Trigonal KSbSe2 from first principles

This crystal was built from LiSbSe2 (R-3m) by replacing Li by K.

The geometry is from PBEsol (Quantum ESPRESSO, 45 Ry cutoff) under symmetry constraints. Single-point runs followed with the hybrid HSE06 (VASP).

Computing times, on virtual CPUs of a shared Intel Xeon server
Method | k-points | One run
PBEsol (Quantum ESPRESSO) | 8×8×8 | 4.1 min on 1 CPU
r2SCAN (VASP) | 8×8×8 | not given
MS0 (VASP) | 8×8×8 | not given
SCAN0 (VASP) | 4×4×4 | not given
HSE06 (VASP) | 4×4×4 | not given
One run is the wall time to compute the 4-atom cell from scratch, at fixed geometry with those k-points, plus any analysis of its bands, orbitals and charges, which differs between methods.

Spin-orbit coupling is left out of the properties listed below, though the crystal holds Sb. For the thermal conductivity, force constants were fitted to randomly displaced supercells, with k-meshes of their own, for the phonons' Boltzmann equation with three-phonon, four-phonon and isotope scattering. The crystal is perfect, ordered and at its 0 K volume, and conduction and scattering by electrons are left out. With PBEsol, half of about 90 measured crystals came within a fifth and nine in ten within a factor of 1.7, not counting the softest and most anharmonic, for which no value is given. Heat that tunnels between modes is added, by Wigner's formula. Where vibrations are sensitive to thermal motion, as here, PBEsol has typically come out a sixth too low. A learned potential lacks long-range dipole forces, and is typically 10 to 25% from DFT.

Property | Method and value
Band gap (eV) | PBEsol gives 0.65, HSE06 gives 1.24
Formation energy (eV/atom) | PBEsol gives −0.682
Volume per atom (Å³) | PBEsol gives 28.48
Mean lattice thermal conductivity at 300 K (W/(m K)) | PBEsol gives 1.53

In PBEsol the gap is indirect; the valence edge is mainly Se p; the conduction edge is mainly Sb p. SCAN0 typically makes a semiconductor's gap 0.7 eV too wide. The hybrid SCAN0 in the program VASP disagrees on the band gap, giving 2.00 eV.

At 0 K, PBEsol finds no imaginary vibration at the zone centre, though r2SCAN in the program VASP finds it unstable, with imaginary vibration at the zone centre (down to 41i cm⁻¹).

data_KSbSe2
_symmetry_space_group_name_H-M 'R-3m'
_symmetry_Int_Tables_number 166
_cell_length_a 4.153
_cell_length_b 4.153
_cell_length_c 22.879
_cell_angle_alpha 90
_cell_angle_beta 90
_cell_angle_gamma 120
loop_
_atom_site_label
_atom_site_fract_x
_atom_site_fract_y
_atom_site_fract_z
K1 0 0 0
Se1 0 0 0.2367
Sb1 0 0 0.5